MgCr2Si2O8 (P-3c1)

The starting structure is that of CaAl2Si2O8 (P-3c1), with Al replaced by Cr, and Ca replaced by Mg.

VASP relaxed the atoms and the lattice in PBE+U, with PBE PAW potentials (O, Mg, Si, Cr_pv), a 520 eV cutoff, Gaussian smearing of 0.05 eV, U = 3.7 eV on Cr d and 5×5×2 k-points along the computed cell's own vectors. r2SCAN was run once at that geometry, with no U, from the same starting spins. Its potential for Cr has the 3p shell in the core. The spins are collinear and spin–orbit coupling is left out, so no moment has an orbital part. An atom's moment is the part within a sphere round it, so the atoms' moments needn't add up to the cell's. In a test, such moments on V to Ni lay typically 0.2 to 0.4 μB from measured ordered moments. In a test, a search of spin orders like the one below ended with antiparallel spins for three in four known antiferromagnets, and with parallel ones for seven in eight ferromagnets.

Computing times, on virtual CPUs of a shared Intel Xeon server
Method | k-points | Work | Runs | Total CPU time
PBE+U (VASP) | 5×5×2 | 1 cell of 26 atoms, relaxed | 4 | 60 min
r2SCAN (VASP) | 5×5×2 | 1 cell of 26 atoms, fixed geometry | 1 | 42 min
A total includes any relaxation, mostly from another method's geometry, and further runs for band edges, spin states, other properties or references, whose cells and meshes can differ.

A machine-learned potential finds that the relaxed structure, once disturbed, distorts and gains about 59 meV per atom or more. The PBE+U formation energy is against the pure elements, each relaxed by the same method but with no U on Cr. It includes the fitted corrections of Wang et al. (2021) that the Materials Project uses: −0.687 eV for each O and −1.999 eV for each Cr. In a test on known compounds, such values lay typically 0.05 eV per atom from measured enthalpies, and over 0.18 in one case of ten. It doesn't show whether the crystal is stable against other compounds.

The crystal is trigonal (P-3c1). Its 26-atom cell in POSCAR format:
MgCr2Si2O8
1.0
5.017 0 0
-2.5085 4.3448 0
0 0 15.0178
O Mg Si Cr
16 2 4 4
Direct
0.9855 0.6437 0.4159
0.3563 0.3418 0.4159
0.6582 0.0145 0.4159
0.0145 0.3563 0.5841
0.6437 0.6582 0.5841
0.3418 0.9855 0.5841
0.9855 0.3418 0.9159
0.6582 0.6437 0.9159
0.3563 0.0145 0.9159
0.0145 0.6582 0.0841
0.3418 0.3563 0.0841
0.6437 0.9855 0.0841
0.3333 0.6667 0.2255
0.6667 0.3333 0.2745
0.6667 0.3333 0.7745
0.3333 0.6667 0.7255
0 0 0.5
0 0 0
0.6667 0.3333 0.3835
0.3333 0.6667 0.6165
0.6667 0.3333 0.8835
0.3333 0.6667 0.1165
0.3333 0.6667 0.3504
0.6667 0.3333 0.6496
0.3333 0.6667 0.8504
0.6667 0.3333 0.1496

Spin moments in μB, in the same order of atoms:
PBE+U: −0.01 −0.01 −0.01 −0.01 −0.01 −0.01 −0.01 −0.01 −0.01 −0.01 −0.01 −0.01 −0.02 −0.02 −0.02 −0.02 0.00 0.00 0.02 0.02 0.02 0.02 2.89 2.89 2.89 2.89
r2SCAN: 0.01 0.01 0.01 0.01 0.01 0.01 0.01 0.01 0.01 0.01 0.01 0.01 0.00 0.00 0.00 0.00 0.00 0.00 0.02 0.02 0.02 0.02 2.81 2.81 2.81 2.81

Property | Method and value
Net spin moment of the 26-atom cell | PBE+U gives 12.00 μB, r2SCAN gives 12.00 μB
Formation energy | PBE+U gives −2.656 eV/atom
Volume | PBE+U gives 12.59 Å³ per atom

In PBE+U the state given has parallel spins, and a gap at the computed k-points. Its spins started with sizes of 4 μB on Cr. The crystal was first relaxed from a start with parallel spins, and two other patterns of signs were then tried at that geometry. The first state is the one given. The nearest other had antiparallel spins that cancel, and lay within 1 meV per atom of Cr of it, above or below. So small a difference leaves the true order open. The relaxation kept the symmetry of the atoms and their starting spins. Any distortions of under 0.02 Å were then averaged out.